Relaxed structures: Cu2MnSnSe4

The Mn and Sn atoms of Cu2MnSnSe4 were arranged in different patterns on the sites that they share. All patterns used one cell of 16 atoms with 4 of these sites, and the atoms and the lattice relaxed.

Cu2MnSnSe4 (Fmm2), spin-polarized, relaxed in PBE (VASP):
{"group": "Fmm2", "cell": {"a": 8.206, "b": 8.211, "c": 11.514}, "sites": [["Cu", "8b", 0.25, 0.25, 0.25], ["Mn", "4a", 0, 0, 0], ["Se", "8c", 0, 0.2416, 0.1358], ["Se", "8d", 0.2417, 0, 0.8641], ["Sn", "4a", 0, 0, 0.5001]]}

Cu2MnSnSe4 (Fmm2), spin-polarized, relaxed in PBEsol (CP2K):
{"group": "Fmm2", "cell": {"a": 8.139, "b": 8.144, "c": 11.398}, "sites": [["Cu", "8b", 0.25, 0.25, 0.2501], ["Mn", "4a", 0, 0, 0.9999], ["Se", "8c", 0, 0.2376, 0.1374], ["Se", "8d", 0.2378, 0, 0.8626], ["Sn", "4a", 0, 0, 0.5001]]}

Cu2MnSnSe4 (Pmm2), spin-polarized, relaxed in PBE (VASP):
{"group": "Pmm2", "cell": {"a": 4.126, "b": 8.214, "c": 5.747}, "sites": [["Cu", "2g", 0, 0.2401, 0.5002], ["Mn", "1c", 0.5, 0, 0.0137], ["Se", "1a", 0, 0, 0.2581], ["Se", "1b", 0, 0.5, 0.2889], ["Se", "2h", 0.5, 0.2337, 0.7266], ["Sn", "1d", 0.5, 0.5, 0.9857]]}

Cu2MnSnSe4 (Pmm2), spin-polarized, relaxed in PBEsol (CP2K):
{"group": "Pmm2", "cell": {"a": 4.084, "b": 8.162, "c": 5.685}, "sites": [["Cu", "2g", 0, 0.2392, 0.4997], ["Mn", "1c", 0.5, 0, 0.0138], ["Se", "1a", 0, 0, 0.2559], ["Se", "1b", 0, 0.5, 0.2981], ["Se", "2h", 0.5, 0.2271, 0.7244], ["Sn", "1d", 0.5, 0.5, 0.984]]}

Cu2MnSnSe4 (Amm2), spin-polarized, relaxed in PBE (VASP):
{"group": "Amm2", "cell": {"a": 4.116, "b": 8.232, "c": 11.48}, "sites": [["Cu", "4e", 0.5, 0.2412, 0.2588], ["Mn", "2a", 0, 0, 0.0168], ["Se", "2b", 0.5, 0, 0.139], ["Se", "2b", 0.5, 0, 0.6516], ["Se", "4d", 0, 0.2313, 0.8715], ["Sn", "2a", 0, 0, 0.4992]]}

Cu2MnSnSe4 (Amm2), spin-polarized, relaxed in PBEsol (CP2K):
{"group": "Amm2", "cell": {"a": 4.074, "b": 8.183, "c": 11.353}, "sites": [["Cu", "4e", 0.5, 0.2426, 0.2589], ["Mn", "2a", 0, 0, 0.0189], ["Se", "2b", 0.5, 0, 0.1412], ["Se", "2b", 0.5, 0, 0.6525], ["Se", "4d", 0, 0.225, 0.8703], ["Sn", "2a", 0, 0, 0.4961]]}
